Relaxed structures: Ni2Cu3Al5

Films of Ni2Cu3Al5 with (110) faces were cut to different thicknesses. Each has the bulk's composition, and bare surfaces. The in-plane lattice was held at the bulk's, and all atoms relaxed.

Ni2Cu3Al5 (P4/mmm), relaxed in PBE (Quantum ESPRESSO):
{"group": "P4/mmm", "cell": {"a": 2.938, "c": 14.813}, "sites": [["Al", "1a", 0, 0, 0], ["Al", "2g", 0, 0, 0.2071], ["Al", "2g", 0, 0, 0.3965], ["Cu", "1d", 0.5, 0.5, 0.5], ["Cu", "2h", 0.5, 0.5, 0.1027], ["Ni", "2h", 0.5, 0.5, 0.3008]]}

The (110) surface of Ni2Cu3Al5 (P4/mmm), 4.2 Å film, relaxed in PBE (Quantum ESPRESSO):
20
Lattice="14.8195 0 0 0 4.1536 0 0 0 15.0795" pbc="T T F"
Cu 7.41 0 6.416
Al 3.095 2.077 6.411
Al 11.724 2.077 6.411
Cu 1.598 0 6.505
Cu 13.222 0 6.505
Al 0 2.077 6.509
Al 5.9 2.077 6.459
Al 8.919 2.077 6.459
Ni 4.477 0 6.613
Ni 10.342 0 6.613
Ni 4.477 2.077 8.467
Ni 10.342 2.077 8.467
Al 0 0 8.571
Al 5.9 0 8.621
Al 8.919 0 8.621
Cu 1.598 2.077 8.574
Cu 13.222 2.077 8.574
Al 3.095 0 8.668
Al 11.724 0 8.668
Cu 7.41 2.077 8.664

The (110) surface of Ni2Cu3Al5 (P4/mmm), 6.2 Å film, relaxed in PBE (Quantum ESPRESSO):
30
Lattice="14.8195 0 0 0 4.1536 0 0 0 17.1589" pbc="T T F"
Al 0 2.077 6.403
Al 3.037 2.077 6.414
Al 11.782 2.077 6.414
Cu 1.529 0 6.461
Cu 7.41 0 6.506
Cu 13.291 0 6.461
Al 5.849 2.077 6.463
Al 8.97 2.077 6.463
Ni 4.429 0 6.617
Ni 10.391 0 6.617
Al 0 0 8.579
Al 3.012 0 8.579
Al 5.866 0 8.579
Al 8.954 0 8.579
Al 11.807 0 8.579
Cu 1.523 2.077 8.579
Ni 4.392 2.077 8.579
Cu 7.41 2.077 8.579
Ni 10.427 2.077 8.579
Cu 13.297 2.077 8.579
Ni 4.429 0 10.542
Ni 10.391 0 10.542
Cu 1.529 0 10.698
Cu 7.41 0 10.653
Cu 13.291 0 10.698
Al 3.037 2.077 10.745
Al 5.849 2.077 10.696
Al 8.97 2.077 10.696
Al 11.782 2.077 10.745
Al 0 2.077 10.755

The (110) surface of Ni2Cu3Al5 (P4/mmm), 8.3 Å film, relaxed in PBE (Quantum ESPRESSO):
40
Lattice="14.8195 0 0 0 4.1536 0 0 0 19.2384" pbc="T T F"
Cu 1.568 0 6.399
Cu 13.251 0 6.399
Al 0 2.077 6.371
Al 3.055 2.077 6.413
Al 5.876 2.077 6.44
Al 8.943 2.077 6.44
Al 11.765 2.077 6.413
Cu 7.41 0 6.493
Ni 4.447 0 6.61
Ni 10.372 0 6.61
Al 0 0 8.444
Al 3.023 0 8.555
Al 5.862 0 8.568
Al 8.957 0 8.568
Al 11.796 0 8.555
Cu 1.473 2.077 8.624
Ni 4.416 2.077 8.596
Cu 7.41 2.077 8.613
Ni 10.403 2.077 8.596
Cu 13.346 2.077 8.624
Cu 1.473 0 10.614
Ni 4.416 0 10.643
Cu 7.41 0 10.625
Ni 10.403 0 10.643
Cu 13.346 0 10.614
Al 3.023 2.077 10.683
Al 5.862 2.077 10.67
Al 8.957 2.077 10.67
Al 11.796 2.077 10.683
Al 0 2.077 10.795
Ni 4.447 2.077 12.629
Ni 10.372 2.077 12.629
Cu 7.41 2.077 12.746
Al 3.055 0 12.825
Al 5.876 0 12.799
Al 8.943 0 12.799
Al 11.765 0 12.825
Cu 1.568 2.077 12.839
Cu 13.251 2.077 12.839
Al 0 0 12.867
